Cubic MgHfNiZn from first principles

MgHfNiZn was modelled from MgHfPtZn (F-43m) by replacing Pt by Ni.

Structure relaxed by r2SCAN in our DFT code. Relaxed separately: the hybrid HSE06 (our DFT code).

Computing times, on virtual CPUs of a shared AMD EPYC server
Method | k-points | One run
r2SCAN (our DFT code) | 10×10×10 | 33 s on 1 CPU
revTPSS (VASP) | 10×10×10 | not given
HSE06 (our DFT code) | 8×8×8 | 34 s on 4 CPUs
PBEsol+DMFT (w2dynamics) | 16×16×16 | not given
One run is the wall time to compute the 4-atom cell from scratch, at fixed geometry with those k-points, plus any analysis of its bands, orbitals and charges, which differs between methods. DMFT's k-points and times are for primitive cells, which can have fewer atoms, and one run covers its bands and all the iterations of its loop.

The properties listed below are for a state with no moment on Ni. The plasma energy is the unscreened one, from the bands' slopes on the Fermi surface, which was sampled on a fine grid of its own, and not on the k-mesh. It is not the plasmon's energy, which is shifted by transitions between bands. Among metals that have been measured, Drude fits to optical data mostly come within 10% of such values for simple and noble metals. They are up to about 40% lower for transition metals and their compounds, and lower still for strongly correlated ones. Spin-orbit coupling can matter with Hf: in tests on metals with 5d elements, it lowered the plasma energy by 5% typically and 17% at most. The resistivity is only the part that phonons cause in a perfect, ordered crystal, by the Boltzmann equation with harmonic phonons and no thermal expansion. In tests, half of 74 compounds measured 1.1 to 2 times r2SCAN's value, or 1.2 to 2.1 times PBEsol's, in part from their defects. A quarter measured more, carbides often several times as much, and a few about a third less than was computed. Spin-orbit coupling is left out, and can matter with Hf: in tests with Ta, W, Re, Ir and Pt, leaving it out put the resistivity 4 to 36% low. HSE06 tends to make a metal's bands too wide and its moments too large, so a GGA is often nearer to measurement.

Formation energy (eV/atom): r2SCAN gives −0.248, HSE06 gives −0.219
Volume per atom (Å³): r2SCAN gives 15.71, HSE06 gives 15.95
Resistivity from phonons at 300 K (mean over directions), in μΩ cm: r2SCAN gives 27.0
Drude plasma energy (mean over directions), in eV: r2SCAN gives 4.05

It has no band gap in r2SCAN, and the states at the Fermi level are mainly Hf d and Ni d. It has none in HSE06 either. Dynamical mean-field theory (PBEsol+DMFT in w2dynamics; U = 8.5 eV and J = 0.93 eV on Ni d) describes the paramagnet at 600 K. Such results depend on U and J. The paramagnet is a Fermi liquid. It has a mass enhancement of 1.1 and no large unscreened d moment.

At 0 K, r2SCAN finds no imaginary vibration in a supercell of 256 atoms.

data_MgHfNiZn
_symmetry_space_group_name_H-M 'F-43m'
_symmetry_Int_Tables_number 216
_cell_length_a 6.31
_cell_length_b 6.31
_cell_length_c 6.31
_cell_angle_alpha 90
_cell_angle_beta 90
_cell_angle_gamma 90
loop_
_atom_site_label
_atom_site_fract_x
_atom_site_fract_y
_atom_site_fract_z
Mg1 0 0 0
Zn1 0.25 0.25 0.75
Hf1 0 0 0.5
Ni1 0.25 0.25 0.25